Crystal record: Ti4AgCu3 (Amm2)

The starting structure is that of TiCu (P4/nmm), with 1/4 of the Cu replaced by Ag in one ordered arrangement.

How was it computed?
Structure relaxed by PBEsol in the program VASP. Relaxed separately: the machine-learned potential PET-MAD-S 1.6.

Computing times, on virtual CPUs of a shared server
Method | k-points | One run
PBEsol (VASP) | 13×7×7 | 3.8 min on 4 CPUs
PET-MAD-S 1.6 | n/a | under 1 s on 1 CPU
One run is the wall time to compute the 8-atom cell from scratch, at fixed geometry with those k-points, plus any analysis of its bands, orbitals and charges, which differs between methods.

The density of states is a broadened average over interpolated bands, and can be 20% or more from the value at the Fermi level itself. The k-mesh alone can make changes of about 3% in the density of states, so its trend here is hardly resolved.

Where are the atoms?
The crystal is orthorhombic (Amm2). Its primitive cell in extended XYZ format, in Å:
8
Lattice="0 3.1111 0 -3.1256 0 5.9544 3.1256 0 5.9544" pbc="T T T"
Ti 1.628 1.556 6.763
Ti 0 0 11.019
Ti -1.628 1.556 6.763
Ti 0 0 5.125
Cu 1.452 1.556 3.685
Cu 0 0 2.315
Cu -1.452 1.556 3.685
Ag 0 0 8.281

What is known of its stability?
At 0 K, PET-MAD-S 1.6 finds no imaginary vibration in a supercell of 16 atoms.

What does the calculation predict?
Property | Method and value
Formation energy (eV/atom) | PBEsol gives −0.113, PET-MAD-S 1.6 gives −0.108
Volume per atom (Å³) | PBEsol gives 14.48, PET-MAD-S 1.6 gives 14.84
Bulk modulus (GPa) | PET-MAD-S 1.6 gives 124
Density of states at E_F (states/eV per atom) | PBEsol gives 0.61

It has no band gap in PBEsol.